Crystal record: MgGd3O (Pm-3m)

MgGd3O was derived from MgY3O (Pm-3m) by replacing Y by Gd.

Structure relaxed by PBEsol in our DFT code. Also run on that structure: LDA+U+SOC (VASP; U = 6 eV on Gd f). Relaxed separately: the hybrid HSE06 (our DFT code).

Computing times, on virtual CPUs of a shared AMD EPYC server
Method | k-points | One run
PBEsol (our DFT code) | 8×8×8 | 49 s on 1 CPU
LDA+U+SOC (VASP) | 8×8×8 | not given
r2SCAN (our DFT code) | 8×8×8 | 44 s on 1 CPU
HSE06 (our DFT code) | 7×7×7 | 33 s on 12 CPUs
One run is the wall time to compute the 5-atom cell from scratch, at fixed geometry with those k-points, plus any analysis of its bands, orbitals and charges, which differs between methods.

PBEsol: Without U the 4f levels lie too near the Fermi level. HSE06: An open 4f shell can settle in one of several states, which need not be the lowest. LDA+U+SOC: An open 4f shell can settle in one of several states; the spins' axis needn't be the easy one; the orbital moments and any gap depend on which of an open shell's states the run finds, which needn't be the lowest. HSE06 tends to make a metal's bands too wide and its moments too large, so a GGA is often nearer to measurement. Bulk MgGd3O was computed with parallel spins. At its relaxed geometry under PBEsol, the lower of two antiparallel starts ends about 15 meV per magnetic atom lower, so the moment, gap and stability given are not the ground state's.

The crystal is cubic (Pm-3m). Its primitive cell in JSON:
{"lattice_angstrom": [[4.8218, 0.0, 0.0], [0.0, 4.8218, 0.0], [0.0, 0.0, 4.8218]], "species": ["O", "Mg", "Gd", "Gd", "Gd"], "fractional": [[0.5, 0.5, 0.5], [0.0, 0.0, 0.0], [0.0, 0.5, 0.5], [0.5, 0.0, 0.5], [0.5, 0.5, 0.0]]}

Formation energy (eV/atom): PBEsol gives −1.231, HSE06 gives −1.142
Spin moment per atom (μB): PBEsol gives 4.35, HSE06 gives 4.41, LDA+U+SOC gives 4.38
Volume per atom (Å³): PBEsol gives 22.42, HSE06 gives 23.59
Bulk modulus (GPa): PBEsol gives 68, HSE06 gives 65

It has no band gap in PBEsol, and the states at the Fermi level are mainly Gd d and Gd f. It has none in HSE06 either.

At 0 K, PBEsol finds no imaginary vibration at the zone centre.